YFeNi4Se8 (F-43m)

This crystal was derived from YFeNi4O8 (F-43m; itself made from YNi2O4 by substitution) by replacing O by Se.

How was it computed?
Structure relaxed by PBE in the program GPAW.

Computing times, on virtual CPUs of a shared server
Method | k-points | One run
PBE (GPAW) | 5×5×5 | 4.5 min on 8 CPUs
One run is the wall time to compute the 14-atom cell from scratch, at fixed geometry with those k-points, plus any analysis of its bands, orbitals and charges, which differs between methods.

The density of states is a broadened average over interpolated bands, and can be 20% or more from the value at the Fermi level itself. Bulk YFeNi4Se8 was computed with one antiparallel order, which can lower its symmetry. At its relaxed geometry under PBE, the parallel order ends within 15 meV per magnetic atom, so the true order is left open.

Where are the atoms?
The crystal is cubic (F-43m). Its primitive cell in extended XYZ format, in Å:
14
Lattice="0 5.2554 5.2554 5.2554 0 5.2554 5.2554 5.2554 0" pbc="T T T"
Se 1.205 4.05 4.05
Se 3.733 3.733 6.778
Se 6.778 6.778 6.778
Se 3.733 6.778 3.733
Se 4.05 4.05 1.205
Se 6.778 3.733 3.733
Se 1.205 1.205 1.205
Se 4.05 1.205 4.05
Fe 2.628 2.628 2.628
Ni 9.211 9.211 9.211
Ni 6.555 9.211 6.555
Ni 9.211 6.555 6.555
Ni 6.555 6.555 9.211
Y 5.255 5.255 5.255

What does the calculation predict?
Property | PBE
Formation energy (eV/atom) | −0.371
Spin moment per atom (μB) | 0.05
Volume per atom (Å³) | 20.74
Density of states within 0.4 eV of E_F (states/eV per atom) | 0.61

It has no band gap in PBE, and the states at the Fermi level are mainly Ni d and Se p.